Relaxed structures: Tl4V2O7

Films of Tl4V2O7 with (10-10) faces were cut to different thicknesses. Each has the bulk's composition, and bare surfaces. The in-plane lattice was held at the bulk's, and all atoms relaxed.

The (10-10) surface of Tl4V2O7 (P-3m1), 5.3 Å film, relaxed in PBE:
13
Lattice="6.0758 0 0 0 7.9137 0 0 0 16.5079" pbc="T T F"
O 3.038 1.769 6.489
Tl 0 4.902 6.499
Tl 0 0.802 6.722
O 1.556 6.336 7.708
O 4.52 6.336 7.708
V 3.038 2.16 8.085
O 3.038 3.957 8.254
V 3.038 5.754 8.423
O 1.556 1.578 8.8
O 4.52 1.578 8.8
Tl 0 7.112 9.786
Tl 0 3.012 10.009
O 3.038 6.144 10.018

The (10-10) surface of Tl4V2O7 (P-3m1), 10.5 Å film, relaxed in PBE:
26
Lattice="6.0758 0 0 0 7.9137 0 0 0 21.7696" pbc="T T F"
O 3.038 1.791 6.62
Tl 0 4.675 6.636
Tl 0 0.627 6.938
O 1.614 6.334 7.472
O 4.461 6.334 7.472
V 3.038 2.23 8.198
O 3.038 4.055 8.348
V 3.038 5.842 8.27
O 1.619 1.628 8.993
O 4.457 1.628 8.993
O 3.038 6.42 9.892
Tl 0 3.188 10.059
Tl 0 7.14 10.388
Tl 3.038 0.774 11.382
Tl 3.038 4.726 11.711
O 0 1.494 11.878
O 1.419 6.285 12.777
O 4.656 6.285 12.777
O 0 3.859 13.422
V 0 2.071 13.5
V 0 5.683 13.572
O 1.424 1.58 14.297
O 4.652 1.58 14.297
Tl 3.038 7.287 14.832
Tl 3.038 3.238 15.134
O 0 6.123 15.15

The (10-10) surface of Tl4V2O7 (P-3m1), 15.8 Å film, relaxed in PBE:
39
Lattice="6.0758 0 0 0 7.9137 0 0 0 27.0314" pbc="T T F"
O 3.038 1.829 6.597
Tl 0 4.711 6.616
Tl 0 0.684 6.86
O 1.61 6.332 7.514
O 4.466 6.332 7.514
V 3.038 2.214 8.192
V 3.038 5.83 8.305
O 3.038 4.039 8.388
O 1.597 1.604 8.942
O 4.478 1.604 8.942
O 3.038 6.402 9.92
Tl 0 3.195 9.98
Tl 0 7.247 10.155
Tl 3.038 0.616 11.723
Tl 3.038 4.679 11.729
O 0 1.596 11.889
O 1.39 6.318 12.711
O 4.685 6.318 12.711
V 0 2.144 13.507
O 0 3.957 13.516
V 0 5.769 13.525
O 1.39 1.596 14.321
O 4.685 1.596 14.321
O 0 6.318 15.143
Tl 3.038 3.234 15.302
Tl 3.038 7.297 15.308
Tl 0 0.666 16.876
O 3.038 1.511 17.111
Tl 0 4.719 17.052
O 1.597 6.309 18.09
O 4.478 6.309 18.09
O 3.038 3.875 18.643
V 3.038 2.084 18.726
V 3.038 5.7 18.84
O 1.61 1.581 19.517
O 4.466 1.581 19.517
Tl 0 7.229 20.171
Tl 0 3.202 20.415
O 3.038 6.084 20.434
